Relaxed structures: TaW3Se5Te3

In TaW3Se5Te3, one Se atom in 15 (site 1 of 5) was replaced by P, Cl or As. All runs used one cell of 36 atoms, in which the atoms and the lattice relaxed.

TaW3Se5Te3 (P3m1), relaxed in r2SCAN+rVV10:
{"group": "P3m1", "cell": {"a": 3.424, "c": 26.954}, "sites": [["Se", "1b", "1/3", "2/3", 0.3082], ["Se", "1b", "1/3", "2/3", 0.819], ["Se", "1b", "1/3", "2/3", 0.9394], ["Se", "1c", "2/3", "1/3", 0.0576], ["Se", "1c", "2/3", "1/3", 0.5652], ["Ta", "1c", "2/3", "1/3", 0.3689], ["Te", "1b", "1/3", "2/3", 0.4406], ["Te", "1c", "2/3", "1/3", 0.1861], ["Te", "1c", "2/3", "1/3", 0.6938], ["W", "1b", "1/3", "2/3", 0.1172], ["W", "1b", "1/3", "2/3", 0.6249], ["W", "1c", "2/3", "1/3", 0.8792]]}

TaW3Se5Te3 (P3m1), relaxed in rVV10:
{"group": "P3m1", "cell": {"a": 3.477, "c": 27.058}, "sites": [["Se", "1b", "1/3", "2/3", 0.3073], ["Se", "1b", "1/3", "2/3", 0.8181], ["Se", "1b", "1/3", "2/3", 0.9403], ["Se", "1c", "2/3", "1/3", 0.0565], ["Se", "1c", "2/3", "1/3", 0.5644], ["Ta", "1c", "2/3", "1/3", 0.3688], ["Te", "1b", "1/3", "2/3", 0.4416], ["Te", "1c", "2/3", "1/3", 0.1868], ["Te", "1c", "2/3", "1/3", 0.6948], ["W", "1b", "1/3", "2/3", 0.117], ["W", "1b", "1/3", "2/3", 0.625], ["W", "1c", "2/3", "1/3", 0.8792]]}

P substituting for Se (site 1 of 5) in TaW3Se5Te3 (P3m1), 1 in 15, relaxed in r2SCAN+rVV10:
{"group": "P31m", "cell": {"a": 5.937, "c": 26.708}, "sites": [["P", "1a", 0, 0, 0.5677], ["Se", "1a", 0, 0, 0.0583], ["Se", "2b", "1/3", "2/3", 0.0583], ["Se", "2b", "1/3", "2/3", 0.5622], ["Se", "3c", 0, 0.3333, 0.939], ["Se", "3c", 0, 0.3335, 0.8175], ["Se", "3c", 0, 0.3339, 0.31], ["Ta", "1a", 0, 0, 0.3708], ["Ta", "2b", "1/3", "2/3", 0.3713], ["Te", "1a", 0, 0, 0.1879], ["Te", "1a", 0, 0, 0.6922], ["Te", "2b", "1/3", "2/3", 0.1879], ["Te", "2b", "1/3", "2/3", 0.6905], ["Te", "3c", 0, 0.332, 0.4435], ["W", "1a", 0, 0, 0.8782], ["W", "2b", "1/3", "2/3", 0.8783], ["W", "3c", 0, 0.3264, 0.6209], ["W", "3c", 0, 0.3333, 0.1184]]}

P substituting for Se (site 1 of 5) in TaW3Se5Te3 (P3m1), 1 in 15, relaxed in rVV10:
{"group": "P31m", "cell": {"a": 6.029, "c": 26.846}, "sites": [["P", "1a", 0, 0, 0.5679], ["Se", "1a", 0, 0, 0.0569], ["Se", "2b", "1/3", "2/3", 0.0569], ["Se", "2b", "1/3", "2/3", 0.5621], ["Se", "3c", 0, 0.3333, 0.9399], ["Se", "3c", 0, 0.3335, 0.8168], ["Se", "3c", 0, 0.334, 0.3089], ["Ta", "1a", 0, 0, 0.3705], ["Ta", "2b", "1/3", "2/3", 0.3711], ["Te", "1a", 0, 0, 0.1881], ["Te", "1a", 0, 0, 0.694], ["Te", "2b", "1/3", "2/3", 0.1881], ["Te", "2b", "1/3", "2/3", 0.6919], ["Te", "3c", 0, 0.332, 0.4441], ["W", "1a", 0, 0, 0.8783], ["W", "2b", "1/3", "2/3", 0.8784], ["W", "3c", 0, 0.3257, 0.6215], ["W", "3c", 0, 0.3333, 0.1178]]}

Cl substituting for Se (site 1 of 5) in TaW3Se5Te3 (P3m1), 1 in 15, relaxed in r2SCAN+rVV10:
{"group": "P31m", "cell": {"a": 5.922, "c": 26.826}, "sites": [["Cl", "1a", 0, 0, 0.5696], ["Se", "1a", 0, 0, 0.0579], ["Se", "2b", "1/3", "2/3", 0.0579], ["Se", "2b", "1/3", "2/3", 0.5619], ["Se", "3c", 0, 0.333, 0.8181], ["Se", "3c", 0, 0.3335, 0.9393], ["Se", "3c", 0, 0.3338, 0.3084], ["Ta", "1a", 0, 0, 0.369], ["Ta", "2b", "1/3", "2/3", 0.3694], ["Te", "1a", 0, 0, 0.1872], ["Te", "1a", 0, 0, 0.6901], ["Te", "2b", "1/3", "2/3", 0.1872], ["Te", "2b", "1/3", "2/3", 0.6953], ["Te", "3c", 0, 0.3325, 0.4413], ["W", "1a", 0, 0, 0.8787], ["W", "2b", "1/3", "2/3", 0.8786], ["W", "3c", 0, 0.3333, 0.1179], ["W", "3c", 0, 0.356, 0.624]]}

Cl substituting for Se (site 1 of 5) in TaW3Se5Te3 (P3m1), 1 in 15, relaxed in rVV10:
{"group": "P31m", "cell": {"a": 6.013, "c": 26.973}, "sites": [["Cl", "1a", 0, 0, 0.5692], ["Se", "1a", 0, 0, 0.0566], ["Se", "2b", "1/3", "2/3", 0.0566], ["Se", "2b", "1/3", "2/3", 0.561], ["Se", "3c", 0, 0.3329, 0.8174], ["Se", "3c", 0, 0.3335, 0.9402], ["Se", "3c", 0, 0.3338, 0.3077], ["Ta", "1a", 0, 0, 0.3691], ["Ta", "2b", "1/3", "2/3", 0.3696], ["Te", "1a", 0, 0, 0.1876], ["Te", "1a", 0, 0, 0.6908], ["Te", "2b", "1/3", "2/3", 0.1876], ["Te", "2b", "1/3", "2/3", 0.6966], ["Te", "3c", 0, 0.3324, 0.4423], ["W", "1a", 0, 0, 0.8788], ["W", "2b", "1/3", "2/3", 0.8787], ["W", "3c", 0, 0.3333, 0.1174], ["W", "3c", 0, 0.3582, 0.6243]]}

As substituting for Se (site 1 of 5) in TaW3Se5Te3 (P3m1), 1 in 15, relaxed in r2SCAN+rVV10:
{"group": "P31m", "cell": {"a": 5.942, "c": 26.727}, "sites": [["As", "1a", 0, 0, 0.5633], ["Se", "1a", 0, 0, 0.0583], ["Se", "2b", "1/3", "2/3", 0.0584], ["Se", "2b", "1/3", "2/3", 0.5627], ["Se", "3c", 0, 0.3333, 0.8179], ["Se", "3c", 0, 0.3333, 0.9392], ["Se", "3c", 0, 0.3337, 0.3098], ["Ta", "1a", 0, 0, 0.3706], ["Ta", "2b", "1/3", "2/3", 0.371], ["Te", "1a", 0, 0, 0.1877], ["Te", "1a", 0, 0, 0.6911], ["Te", "2b", "1/3", "2/3", 0.1877], ["Te", "2b", "1/3", "2/3", 0.6918], ["Te", "3c", 0, 0.3325, 0.4431], ["W", "1a", 0, 0, 0.8785], ["W", "2b", "1/3", "2/3", 0.8785], ["W", "3c", 0, 0.3333, 0.1184], ["W", "3c", 0, 0.3336, 0.6217]]}

As substituting for Se (site 1 of 5) in TaW3Se5Te3 (P3m1), 1 in 15, relaxed in rVV10:
{"group": "P31m", "cell": {"a": 6.035, "c": 26.882}, "sites": [["As", "1a", 0, 0, 0.5629], ["Se", "1a", 0, 0, 0.0569], ["Se", "2b", "1/3", "2/3", 0.0569], ["Se", "2b", "1/3", "2/3", 0.5627], ["Se", "3c", 0, 0.3333, 0.8173], ["Se", "3c", 0, 0.3333, 0.9401], ["Se", "3c", 0, 0.3337, 0.3087], ["Ta", "1a", 0, 0, 0.3704], ["Ta", "2b", "1/3", "2/3", 0.3707], ["Te", "1a", 0, 0, 0.1879], ["Te", "1a", 0, 0, 0.6928], ["Te", "2b", "1/3", "2/3", 0.1879], ["Te", "2b", "1/3", "2/3", 0.6933], ["Te", "3c", 0, 0.3325, 0.4437], ["W", "1a", 0, 0, 0.8788], ["W", "2b", "1/3", "2/3", 0.8787], ["W", "3c", 0, 0.3328, 0.6225], ["W", "3c", 0, 0.3333, 0.1177]]}
